Relaxed structures: CaLa2TiO6

A uniaxial stress strained CaLa2TiO6 along [010]. Positive strain is tensile. Indices refer to the conventional cell of the ordered crystal (P21/c). The atoms and the rest of the lattice relaxed, so that the only stress is the imposed one.

CaLa2TiO6 (P21/c), -1.5% uniaxial strain along [010], relaxed in PBEsol (VASP):
{"group": "P2_1/c", "cell": {"a": 5.673, "b": 5.765, "c": 9.863, "beta": 124.57}, "sites": [["Ca", "2c", 0, 0, 0.5], ["La", "4e", 0.2633, 0.05, 0.2491], ["O", "4e", 0.1611, 0.0416, 0.771], ["O", "4e", 0.2779, 0.6851, 0.5554], ["O", "4e", 0.3833, 0.219, 0.5634], ["Ti", "2b", 0.5, 0, 0]]}

CaLa2TiO6 (P21/c), -0.75% uniaxial strain along [010], relaxed in PBEsol (VASP):
{"group": "P2_1/c", "cell": {"a": 5.655, "b": 5.809, "c": 9.851, "beta": 124.64}, "sites": [["Ca", "2c", 0, 0, 0.5], ["La", "4e", 0.2629, 0.0518, 0.2484], ["O", "4e", 0.1608, 0.0432, 0.7708], ["O", "4e", 0.2747, 0.6834, 0.5541], ["O", "4e", 0.3848, 0.2194, 0.564], ["Ti", "2b", 0.5, 0, 0]]}

CaLa2TiO6 (P21/c), +0.75% uniaxial strain along [010], relaxed in PBEsol (VASP):
{"group": "P2_1/c", "cell": {"a": 5.62, "b": 5.897, "c": 9.828, "beta": 124.77}, "sites": [["Ca", "2c", 0, 0, 0.5], ["La", "4e", 0.2622, 0.0553, 0.2471], ["O", "4e", 0.1603, 0.046, 0.7705], ["O", "4e", 0.2686, 0.6801, 0.5517], ["O", "4e", 0.3877, 0.2203, 0.5651], ["Ti", "2b", 0.5, 0, 0]]}

CaLa2TiO6 (P21/c), +1.5% uniaxial strain along [010], relaxed in PBEsol (VASP):
{"group": "P2_1/c", "cell": {"a": 5.603, "b": 5.941, "c": 9.812, "beta": 124.8}, "sites": [["Ca", "2c", 0, 0, 0.5], ["La", "4e", 0.231, 0.057, 0.2465], ["O", "4e", 0.1644, 0.1785, 0.9494], ["O", "4e", 0.2579, 0.7207, 0.9345], ["O", "4e", 0.3805, 0.0472, 0.7703], ["Ti", "2b", 0.5, 0, 0]]}

CaLa2TiO6 (P21/c), +1.5% uniaxial strain along [010], other dimensions held, relaxed in PBEsol (VASP):
{"group": "P2_1/c", "cell": {"a": 5.637, "b": 5.941, "c": 9.84, "beta": 124.71}, "sites": [["Ca", "2c", 0, 0, 0.5], ["La", "4e", 0.2622, 0.0559, 0.2468], ["O", "4e", 0.16, 0.0477, 0.771], ["O", "4e", 0.2684, 0.6794, 0.5516], ["O", "4e", 0.3889, 0.2211, 0.5663], ["Ti", "2b", 0.5, 0, 0]]}
